Trigonal Zr4TiN5 from first principles

The starting structure is that of ZrN (Fm-3m), with 1/5 of the Zr replaced by Ti in one ordered arrangement.

Method
The geometry is from PBEsol (VASP, 520 eV cutoff) under symmetry constraints. Values from the machine-learned potential PET-OMat-S follow a separate relaxation.

Computing times, on virtual CPUs of a shared server
Method | k-points | One run
PBEsol (VASP) | 12×12×12 | 3.4 min on 8 CPUs
SCAN (VASP) | 12×12×12 | 6.1 min on 12 CPUs
PET-OMat-S | n/a | under 1 s on 1 CPU
One run is the wall time to compute the 10-atom cell from scratch, at fixed geometry with those k-points, plus any analysis of its bands, orbitals and charges, which differs between methods.

The density of states is a broadened average over interpolated bands, and can be 20% or more from the value at the Fermi level itself. The k-mesh alone can make changes of about 3% in the density of states, so its trend here is hardly resolved.

Structure
The crystal is trigonal (R-3m). Its primitive cell in POSCAR format:
Zr4TiN5
1.0
-3.179 0 0
-1.5895 -2.7531 0
1.5895 0.9177 12.9342
N Ti Zr
5 1 4
Direct
0.6967 0.6967 0.09
0.3033 0.3033 0.91
0.902 0.902 0.7059
0.5 0.5 0.5
0.098 0.098 0.2941
0 0 0
0.6029 0.6029 0.8086
0.2008 0.2008 0.6023
0.7992 0.7992 0.3977
0.3971 0.3971 0.1914

Properties
Property | Method and value
Formation energy (eV/atom) | PBEsol gives −1.939, PET-OMat-S gives −1.783
Volume per atom (Å³) | PBEsol gives 11.32, PET-OMat-S gives 11.64
Bulk modulus (GPa) | PET-OMat-S gives 240
Density of states at E_F (states/eV per atom) | PBEsol gives 0.35

It has no band gap in PBEsol, and the states at the Fermi level are mainly Zr d and Ti d.

Stability
At 0 K, PET-OMat-S finds no imaginary vibration in a supercell of 40 atoms.